Relaxed structures: Hf3Cu4SiGe

In Hf3Cu4SiGe, every Hf atom was replaced by Ti or Zr. Each began in the structure of Hf3Cu4SiGe, and the atoms and the lattice relaxed within its symmetry.

Ti3Cu4SiGe (P-6), relaxed in PBEsol (VASP):
{"group": "P-6", "cell": {"a": 6.088, "c": 3.802}, "sites": [["Cu", "1e", "2/3", "1/3", 0], ["Cu", "3k", 0.4265, 0.3417, 0.5], ["Ge", "1b", 0, 0, 0.5], ["Si", "1d", "1/3", "2/3", 0.5], ["Ti", "3j", 0.0851, 0.3377, 0]]}

Zr3Cu4SiGe (P-6), relaxed in PBEsol (VASP):
{"group": "P-6", "cell": {"a": 6.332, "c": 3.968}, "sites": [["Cu", "1e", "2/3", "1/3", 0], ["Cu", "3k", 0.4285, 0.3411, 0.5], ["Ge", "1b", 0, 0, 0.5], ["Si", "1d", "1/3", "2/3", 0.5], ["Zr", "3j", 0.0786, 0.3361, 0]]}

Ti3Cu4SiGe (P-6), held on the lattice of Hf3Cu4SiGe, relaxed in r2SCAN (VASP):
{"group": "P-6", "cell": {"a": 6.294, "c": 3.968}, "sites": [["Cu", "1e", "2/3", "1/3", 0], ["Cu", "3k", 0.4275, 0.3435, 0.5], ["Ge", "1b", 0, 0, 0.5], ["Si", "1d", "1/3", "2/3", 0.5], ["Ti", "3j", 0.0875, 0.339, 0]]}

Ti3Cu4SiGe (P-6), held on the lattice of Hf3Cu4SiGe, relaxed in PBEsol (VASP):
{"group": "P-6", "cell": {"a": 6.263, "c": 3.952}, "sites": [["Cu", "1e", "2/3", "1/3", 0], ["Cu", "3k", 0.4277, 0.343, 0.5], ["Ge", "1b", 0, 0, 0.5], ["Si", "1d", "1/3", "2/3", 0.5], ["Ti", "3j", 0.0873, 0.3386, 0]]}
